Relaxed structures: Gd2CuO4

Biaxial strain was applied to Gd2CuO4 in the (001) plane. Positive strain is tensile. The atoms and the rest of the lattice relaxed, so that the only stress is the imposed one.

Gd2CuO4 (I4/mmm), -3% biaxial strain in the (001) plane, spin-polarized, relaxed in PBE (VASP):
{"group": "I4/mmm", "cell": {"a": 3.795, "c": 12.166}, "sites": [["Cu", "2a", 0, 0, 0], ["Gd", "4e", 0, 0, 0.3506], ["O", "4c", 0, 0.5, 0], ["O", "4d", 0, 0.5, 0.25]]}

Gd2CuO4 (I4/mmm), -1.5% biaxial strain in the (001) plane, spin-polarized, relaxed in PBE (VASP):
{"group": "I4/mmm", "cell": {"a": 3.854, "c": 12.064}, "sites": [["Cu", "2a", 0, 0, 0], ["Gd", "4e", 0, 0, 0.3499], ["O", "4c", 0, 0.5, 0], ["O", "4d", 0, 0.5, 0.25]]}

Gd2CuO4 (I4/mmm), +1.5% biaxial strain in the (001) plane, spin-polarized, relaxed in PBE (VASP):
{"group": "I4/mmm", "cell": {"a": 3.971, "c": 11.885}, "sites": [["Cu", "2a", 0, 0, 0], ["Gd", "4e", 0, 0, 0.3484], ["O", "4c", 0, 0.5, 0], ["O", "4d", 0, 0.5, 0.25]]}

Gd2CuO4 (I4/mmm), +3% biaxial strain in the (001) plane, spin-polarized, relaxed in PBE (VASP):
{"group": "I4/mmm", "cell": {"a": 4.03, "c": 11.808}, "sites": [["Cu", "2a", 0, 0, 0], ["Gd", "4e", 0, 0, 0.3475], ["O", "4c", 0, 0.5, 0], ["O", "4d", 0, 0.5, 0.25]]}

Gd2CuO4 (I4/mmm), +3% biaxial strain in the (001) plane, spin-polarized, relaxed in r2SCAN (VASP):
{"group": "I4/mmm", "cell": {"a": 3.999, "c": 11.702}, "sites": [["Cu", "2a", 0, 0, 0], ["Gd", "4e", 0, 0, 0.3483], ["O", "4c", 0, 0.5, 0], ["O", "4d", 0, 0.5, 0.25]]}

Gd2CuO4 (I4/mmm), +3% biaxial strain in the (001) plane, other dimensions held, spin-polarized, relaxed in PBE (VASP):
{"group": "I4/mmm", "cell": {"a": 4.03, "c": 11.97}, "sites": [["Cu", "2a", 0, 0, 0], ["Gd", "4e", 0, 0, 0.3472], ["O", "4c", 0, 0.5, 0], ["O", "4d", 0, 0.5, 0.25]]}
